Crystal record: MgSn4Se3Te2 (Cm)

This crystal was built from MgPb4Se3Te2 (Cm; itself made from PbSe by substitution) by replacing Pb by Sn.

How was it computed?
Structure relaxed by PBE in the program VASP. Also run on that structure: the hybrid HSE06@PBE (GPAW) and mBJ (VASP). Relaxed separately: the machine-learned potential SevenNet-0.

Computing times, on virtual CPUs of a shared server
Method | k-points | One run
PBE (VASP) | 5×5×4 | not given
mBJ (VASP) | 5×5×4 | not given
HSE06@PBE (GPAW) | 3×3×2 | 2.8 min on 4 CPUs
SevenNet-0 | n/a | under 1 s on 1 CPU
One run is the wall time to compute the 10-atom cell from scratch, at fixed geometry with those k-points, plus any analysis of its bands, orbitals and charges, which differs between methods.

A machine-learned potential finds that this structure, once disturbed, distorts and gains at least 5 meV per atom. Spin-orbit coupling is left out of the properties listed below, though the crystal holds Te.

What does the calculation predict?
Property | Method and value
Band gap (eV) | PBE gives 0.21, HSE06@PBE gives 0.49, mBJ gives 0.56
Formation energy (eV/atom) | PBE gives −0.477, SevenNet-0 gives −0.503
Volume per atom (Å³) | PBE gives 28.94, SevenNet-0 gives 28.80
Harmonic-mean hole mass (m_e) | mBJ gives 0.13

What is known of its stability?
At 0 K, SevenNet-0 finds it unstable, with imaginary vibration at the zone centre (down to 95i cm⁻¹).

Where are the atoms?
Monoclinic, Cm (No. 8), with a = 13.666 Å, b = 6.193 Å, c = 9.652 Å, β = 134.9°
Mg 2a (0.5902, 0, 0.773)
Se 2a (0.1073, 0, 0.803), 2a (0.6963, 0, 0.614), 2a (0.3198, 0, 0.427)
Te 2a (0.8828, 0, 0.176), 2a (0.5117, 0, 0.996)
Sn 2a (0.9915, 0, 0.980), 2a (0.1993, 0, 0.607), 2a (0.8103, 0, 0.421), 2a (0.3907, 0, 0.204)

Mg has 4 Se at 2.72 to 3.10 and 2 Te at 3.01 to 3.03 Å.